Crystal record: AgTlTe (P4/nmm)

This crystal was modelled from AgTlTe (Pnma) by relaxing it anew from a structure of space group P4/nmm.

Method
r2SCAN: meta-GGA DFT (our DFT code), gave the structure
HSE06: hybrid DFT (our DFT code), at the r2SCAN geometry
PBEsol: plane-wave DFT (our DFT code), relaxed for itself

Computing times, on virtual CPUs of a shared Intel Xeon server
Method | k-points | One run
r2SCAN (our DFT code) | 5×5×3 | 45 s on 1 CPU
r2SCAN (VASP) | 5×5×3 | not given
PBEsol (our DFT code) | 5×5×3 | 13 s on 1 CPU
r2SCAN+SOC (our DFT code) | 5×5×3 | 4.1 min on 1 CPU
HSE06 (our DFT code) | 3×3×2 | 61 s on 1 CPU
M06-SX (VASP) | 3×3×2 | not given
One run is the wall time to compute the 6-atom cell from scratch, at fixed geometry with those k-points, plus any analysis of its bands, orbitals and charges, which differs between methods. Semilocal runs correct the energies, forces and stresses of HSE06 (our DFT code) and M06-SX (VASP) for a coarse k-mesh, and a single run's time leaves them out.

Spin-orbit coupling is left out of the properties listed below, though the crystal holds Te and Tl. The HSE06 k-mesh is coarse, which can put its gap about 0.1 eV off.

Structure
The crystal is tetragonal (P4/nmm). Its primitive cell in JSON:
{"lattice_angstrom": [[4.6999, 0.0, 0.0], [0.0, 4.6999, 0.0], [0.0, 0.0, 8.0757]], "species": ["Ag", "Ag", "Te", "Te", "Tl", "Tl"], "fractional": [[0.0, 0.0, 0.0], [0.5, 0.5, 0.0], [0.5, 0.0, 0.7854], [0.0, 0.5, 0.2146], [0.5, 0.0, 0.3347], [0.0, 0.5, 0.6653]]}

Properties
Band gap (eV): r2SCAN gives 0.74, HSE06 gives 0.96, PBEsol gives 0.30
Formation energy (eV/atom): r2SCAN gives −0.252, PBEsol gives −0.152
Volume per atom (Å³): r2SCAN gives 29.73, PBEsol gives 27.92
Harmonic-mean electron mass (m_e): r2SCAN gives 0.182, PBEsol gives 0.142
Harmonic-mean hole mass (m_e): r2SCAN gives 0.45, HSE06 gives 0.41

In r2SCAN the gap is indirect; the valence edge is mainly Te p; the conduction edge is mainly Tl p and Te s.

Stability
At 0 K, r2SCAN finds a vibration that is very soft or unstable. In r2SCAN another structure, of space group Pnma, lies 10 meV/atom lower.